LaAgN (P4/nmm)

This crystal was modelled from LaAuN (P4/nmm) by replacing Au by Ag.

Method
The geometry is from r2SCAN (our DFT code, 500 eV cutoff) under symmetry constraints. Values from the hybrid HSE06 (our DFT code) follow a separate relaxation.

Computing times, on virtual CPUs of a shared AMD EPYC server
Method | k-points | One run
r2SCAN (our DFT code) | 10×10×5 | 48 s on 1 CPU
r2SCAN (VASP) | 10×10×5 | not given
HSE06 (our DFT code) | 8×8×4 | 55 s on 4 CPUs
HISS (our DFT code) | 8×8×4 | 55 s on 4 CPUs
One run is the wall time to compute the 6-atom cell from scratch, at fixed geometry with those k-points, plus any analysis of its bands, orbitals and charges, which differs between methods.

The plasma energy is the unscreened one, from the bands' slopes on the Fermi surface, which was sampled on a fine grid of its own, and not on the k-mesh. It is not the plasmon's energy, which is shifted by transitions between bands. Among metals that have been measured, Drude fits to optical data mostly come within 10% of such values for simple and noble metals. They are up to about 40% lower for transition metals and their compounds, and lower still for strongly correlated ones. The mean over directions is a root mean square. The product ρλ of resistivity and mean free path follows from the Fermi surface alone, which was sampled on a fine grid of its own, and not on the k-mesh. It assumes one mean free path λ for all electrons, and gives neither ρ nor λ by itself. The smaller it is, the less resistivity a thin film's or wire's surfaces add. As a guide to real films it is rough: among metals that have been measured, fits to resistivity against thickness match it for some, and are larger for most, at times tenfold. The mean over directions is a harmonic one. HSE06 tends to make a metal's bands too wide and its moments too large, so a GGA is often nearer to measurement.

Properties
Property | r2SCAN | HSE06
Formation energy (eV/atom) | −0.935 | −0.835
Volume per atom (Å³) | 18.66 | 18.78
Drude plasma energy (mean over directions), in eV | 3.69 | n/a
Resistivity times mean free path, ρλ (mean over directions), in 10⁻¹⁶ Ω m² | 28.5 | n/a

It has no band gap in r2SCAN. It has none in HSE06 or HISS either.

Stability
At 0 K, PBEsol in our DFT code finds an imaginary vibration in a supercell of 192 atoms, which may only come from too few k-points, though optPBE-vdW in the program VASP finds no imaginary vibration at the zone centre.

Structure
The crystal is tetragonal (P4/nmm). Its primitive cell in POSCAR format:
LaAgN
1.0
3.6636 0 0
0 3.6636 0
0 0 8.3403
N La Ag
2 2 2
Direct
0.5 0 0.8686
0 0.5 0.1314
0.5 0 0.158
0 0.5 0.842
0.5 0 0.5775
0 0.5 0.4225